Relaxed structures: In3GaP3As

Biaxial strain was applied to In3GaP3As in the (001) plane. Positive strain is tensile. Indices refer to the conventional cell of the ordered crystal (Pmm2). The atoms and the rest of the lattice relaxed, so that the only stress is the imposed one.

In3GaP3As (Pmm2), -2.4% biaxial strain in the (001) plane, relaxed in PBEsol (Quantum ESPRESSO):
{"group": "Pmm2", "cell": {"a": 4.006, "b": 8.042, "c": 5.956}, "sites": [["As", "1c", 0.5, 0, 0.7393], ["Ga", "1b", 0, 0.5, 0.9983], ["In", "1a", 0, 0, 0.0125], ["In", "2h", 0.5, 0.266, 0.4963], ["P", "1d", 0.5, 0.5, 0.7793], ["P", "2g", 0, 0.267, 0.2389]]}

In3GaP3As (Pmm2), -1.2% biaxial strain in the (001) plane, relaxed in PBEsol (Quantum ESPRESSO):
{"group": "Pmm2", "cell": {"a": 4.055, "b": 8.141, "c": 5.884}, "sites": [["As", "1c", 0.5, 0, 0.739], ["Ga", "1b", 0, 0.5, 0.9987], ["In", "1a", 0, 0, 0.0122], ["In", "2h", 0.5, 0.2659, 0.4963], ["P", "1d", 0.5, 0.5, 0.7794], ["P", "2g", 0, 0.2667, 0.239]]}

In3GaP3As (Pmm2), +1.2% biaxial strain in the (001) plane, relaxed in PBEsol (Quantum ESPRESSO):
{"group": "Pmm2", "cell": {"a": 4.153, "b": 8.338, "c": 5.735}, "sites": [["As", "1c", 0.5, 0, 0.7382], ["Ga", "1b", 0, 0.5, 0.9999], ["In", "1a", 0, 0, 0.0114], ["In", "2h", 0.5, 0.2657, 0.4962], ["P", "1d", 0.5, 0.5, 0.7799], ["P", "2g", 0, 0.2662, 0.239]]}

In3GaP3As (Pmm2), +2.4% biaxial strain in the (001) plane, relaxed in PBEsol (Quantum ESPRESSO):
{"group": "Pmm2", "cell": {"a": 4.203, "b": 8.437, "c": 5.658}, "sites": [["As", "1c", 0.5, 0, 0.7377], ["Ga", "1b", 0, 0.5, 0.0005], ["In", "1a", 0, 0, 0.0109], ["In", "2h", 0.5, 0.2657, 0.4962], ["P", "1d", 0.5, 0.5, 0.7804], ["P", "2g", 0, 0.2659, 0.239]]}

In3GaP3As (Pmm2), +2.4% biaxial strain in the (001) plane, other dimensions held, relaxed in PBEsol (Quantum ESPRESSO):
{"group": "Pmm2", "cell": {"a": 4.203, "b": 8.437, "c": 5.81}, "sites": [["As", "1c", 0.5, 0, 0.7386], ["Ga", "1b", 0, 0.5, 0.0008], ["In", "1a", 0, 0, 0.0103], ["In", "2h", 0.5, 0.2655, 0.4963], ["P", "1d", 0.5, 0.5, 0.779], ["P", "2g", 0, 0.2659, 0.2394]]}
